Relaxed structures: TaNb7N4

One point defect at a time was put into TaNb7N4: N vacancy (site 1 of 4); Nb-on-Ta antisite. The perfect cell has 48 atoms. Its lattice was held, and the atoms relaxed.

A neutral N vacancy (site 1 of 4) in TaNb7N4 (P3m1), 48-atom cell, relaxed in r2SCAN:
{"group": "P3m1", "cell": {"a": 6.248, "c": 19.384}, "sites": [["N", "1b", "1/3", "2/3", 0.1254], ["N", "1b", "1/3", "2/3", 0.3756], ["N", "1b", "1/3", "2/3", 0.6232], ["N", "3d", 0.3331, 0.1666, 0.6238], ["N", "3d", 0.3333, 0.1666, 0.1248], ["N", "3d", 0.3333, 0.1667, 0.8749], ["N", "3d", 0.3334, 0.1667, 0.3756], ["Nb", "1a", 0, 0, 0.0617], ["Nb", "1a", 0, 0, 0.3134], ["Nb", "1a", 0, 0, 0.8129], ["Nb", "1c", "2/3", "1/3", 0.1879], ["Nb", "1c", "2/3", "1/3", 0.438], ["Nb", "1c", "2/3", "1/3", 0.6881], ["Nb", "1c", "2/3", "1/3", 0.937], ["Nb", "3d", 0.0001, 0.5, 0.3134], ["Nb", "3d", 0.0004, 0.5002, 0.0635], ["Nb", "3d", 0.1658, 0.3316, 0.9379], ["Nb", "3d", 0.1664, 0.3328, 0.1875], ["Nb", "3d", 0.1667, 0.3334, 0.438], ["Nb", "3d", 0.1668, 0.3337, 0.6866], ["Nb", "3d", 0.5008, 0.0016, 0.8119], ["Ta", "1a", 0, 0, 0.5617], ["Ta", "3d", 0.5003, 0.0006, 0.5621]]}

A neutral N vacancy (site 1 of 4) in TaNb7N4 (P3m1), 48-atom cell, relaxed in PBEsol:
{"group": "P3m1", "cell": {"a": 6.223, "c": 19.195}, "sites": [["N", "1a", 0, 0, 0.1254], ["N", "1a", 0, 0, 0.3755], ["N", "1a", 0, 0, 0.6237], ["N", "3d", 0, 0.5, 0.3754], ["N", "3d", 0.0002, 0.5001, 0.6244], ["N", "3d", 0.5, 0, 0.875], ["N", "3d", 0.5002, 0.0004, 0.1247], ["Nb", "1b", "1/3", "2/3", 0.1872], ["Nb", "1b", "1/3", "2/3", 0.4372], ["Nb", "1b", "1/3", "2/3", 0.688], ["Nb", "1b", "1/3", "2/3", 0.9362], ["Nb", "1c", "2/3", "1/3", 0.062], ["Nb", "1c", "2/3", "1/3", 0.3138], ["Nb", "1c", "2/3", "1/3", 0.8138], ["Nb", "3d", 0.1664, 0.3327, 0.0639], ["Nb", "3d", 0.1666, 0.3333, 0.3138], ["Nb", "3d", 0.1678, 0.3357, 0.8123], ["Nb", "3d", 0.3327, 0.1664, 0.6862], ["Nb", "3d", 0.3333, 0.1666, 0.4372], ["Nb", "3d", 0.3339, 0.1669, 0.1868], ["Nb", "3d", 0.3356, 0.1678, 0.9377], ["Ta", "1c", "2/3", "1/3", 0.5622], ["Ta", "3d", 0.167, 0.3339, 0.5626]]}

A neutral Nb-on-Ta antisite in TaNb7N4 (P3m1), 48-atom cell, relaxed in r2SCAN:
{"group": "P3m1", "cell": {"a": 6.248, "c": 19.384}, "sites": [["N", "1b", "1/3", "2/3", 0.1253], ["N", "1b", "1/3", "2/3", 0.3756], ["N", "1b", "1/3", "2/3", 0.6233], ["N", "1b", "1/3", "2/3", 0.8751], ["N", "3d", 0.3334, 0.1667, 0.8749], ["N", "3d", 0.3336, 0.1668, 0.1252], ["N", "3d", 0.3342, 0.1671, 0.3754], ["N", "3d", 0.34, 0.17, 0.6239], ["Nb", "1a", 0, 0, 0.0632], ["Nb", "1a", 0, 0, 0.3135], ["Nb", "1a", 0, 0, 0.5635], ["Nb", "1a", 0, 0, 0.8128], ["Nb", "1c", "2/3", "1/3", 0.1873], ["Nb", "1c", "2/3", "1/3", 0.4381], ["Nb", "1c", "2/3", "1/3", 0.6884], ["Nb", "1c", "2/3", "1/3", 0.9371], ["Nb", "3d", 0, 0.5, 0.3133], ["Nb", "3d", 0, 0.5, 0.0631], ["Nb", "3d", 0.0003, 0.5001, 0.813], ["Nb", "3d", 0.1663, 0.3325, 0.6863], ["Nb", "3d", 0.1665, 0.3331, 0.4376], ["Nb", "3d", 0.1666, 0.3332, 0.937], ["Nb", "3d", 0.1666, 0.3332, 0.1873], ["Ta", "3d", 0.5001, 0.0001, 0.562]]}

A neutral Nb-on-Ta antisite in TaNb7N4 (P3m1), 48-atom cell, relaxed in PBEsol:
{"group": "P3m1", "cell": {"a": 6.223, "c": 19.195}, "sites": [["N", "1b", "1/3", "2/3", 0.1252], ["N", "1b", "1/3", "2/3", 0.3754], ["N", "1b", "1/3", "2/3", 0.6238], ["N", "1b", "1/3", "2/3", 0.8751], ["N", "3d", 0.3334, 0.1667, 0.875], ["N", "3d", 0.3334, 0.1667, 0.1252], ["N", "3d", 0.334, 0.167, 0.3753], ["N", "3d", 0.3382, 0.1691, 0.6242], ["Nb", "1a", 0, 0, 0.0636], ["Nb", "1a", 0, 0, 0.3138], ["Nb", "1a", 0, 0, 0.5638], ["Nb", "1a", 0, 0, 0.8133], ["Nb", "1c", "2/3", "1/3", 0.1868], ["Nb", "1c", "2/3", "1/3", 0.4374], ["Nb", "1c", "2/3", "1/3", 0.6877], ["Nb", "1c", "2/3", "1/3", 0.9366], ["Nb", "3d", 0, 0.5, 0.0636], ["Nb", "3d", 0, 0.5, 0.3136], ["Nb", "3d", 0.0002, 0.5001, 0.8135], ["Nb", "3d", 0.1664, 0.3327, 0.6861], ["Nb", "3d", 0.1666, 0.3331, 0.4369], ["Nb", "3d", 0.1666, 0.3333, 0.9366], ["Nb", "3d", 0.1666, 0.3333, 0.1868], ["Ta", "3d", 0.5001, 0.0002, 0.5624]]}
